Crystal record: NiAsSe (Immm)

This crystal was built from NiAsTe (Immm; itself made from TiAsTe by substitution) by replacing Te by Se.

How was it computed?
PBEsol: plane-wave DFT (VASP), gave the structure
PET-OMat-S: machine-learned potential, relaxed for itself
LAK: meta-GGA DFT (VASP), at the PBEsol geometry

Computing times, on virtual CPUs of a shared server
Method | k-points | One run
PBEsol (VASP) | 11×11×11 | 3.9 min on 2 CPUs
LAK (VASP) | 11×11×11 | 7.8 min on 8 CPUs
PET-OMat-S | n/a | under 1 s on 1 CPU
One run is the wall time to compute the 6-atom cell from scratch, at fixed geometry with those k-points, plus any analysis of its bands, orbitals and charges, which differs between methods.

The cell's proportions changed by 51% as it relaxed. A machine-learned potential finds that this structure, once disturbed, distorts and gains at least 46 meV per atom. The density of states is a broadened average over interpolated bands, and can be 20% or more from the value at the Fermi level itself. The properties listed below are for a state with no moment on Ni.

Where are the atoms?
Orthorhombic, Immm (No. 71), with a = 3.347 Å, b = 7.136 Å, c = 8.875 Å
Ni 4i (0, 0, 0.133)
As 4h (1/2, 0.192, 0)
Se 4j (0, 1/2, 0.190)

What does the calculation predict?
Method | Formation energy (eV/atom) | Volume per atom (Å³) | Density of states at E_F (states/eV per atom)
PBEsol | −0.105 | 17.66 | 0.41
PET-OMat-S | −0.055 | 19.91 | n/a
LAK | n/a | n/a | 0.34

It has no band gap in PBEsol, and the states at the Fermi level are mainly Ni d and Se p.

What is known of its stability?
At 0 K, PET-OMat-S finds it unstable, with imaginary vibration at the zone centre (down to 27i cm⁻¹).